Relaxed structures: Cs2LiYCl6

In Cs2LiYCl6, every Li atom was replaced by Na or Ag. Each began in the structure of Cs2LiYCl6, and the atoms and the lattice relaxed within its symmetry.

Cs2LiYCl6 (Fm-3m), relaxed in PBEsol (Quantum ESPRESSO):
{"group": "Fm-3m", "cell": {"a": 10.352}, "sites": [["Cl", "24e", 0, 0, 0.252], ["Cs", "8c", 0.25, 0.25, 0.25], ["Li", "4b", 0, 0, 0.5], ["Y", "4a", 0, 0, 0]]}

Cs2LiYCl6 (Fm-3m), relaxed in PBE (CP2K):
{"group": "Fm-3m", "cell": {"a": 10.649}, "sites": [["Cl", "24e", 0, 0, 0.2486], ["Cs", "8c", 0.25, 0.25, 0.25], ["Li", "4b", 0, 0, 0.5], ["Y", "4a", 0, 0, 0]]}

Cs2AgYCl6 (Fm-3m), relaxed in PBEsol (Quantum ESPRESSO):
{"group": "Fm-3m", "cell": {"a": 10.57}, "sites": [["Ag", "4b", 0, 0, 0.5], ["Cl", "24e", 0, 0, 0.2465], ["Cs", "8c", 0.25, 0.25, 0.25], ["Y", "4a", 0, 0, 0]]}

Cs2AgYCl6 (Fm-3m), relaxed in PBE (CP2K):
{"group": "Fm-3m", "cell": {"a": 10.862}, "sites": [["Ag", "4b", 0, 0, 0.5], ["Cl", "24e", 0, 0, 0.2433], ["Cs", "8c", 0.25, 0.25, 0.25], ["Y", "4a", 0, 0, 0]]}
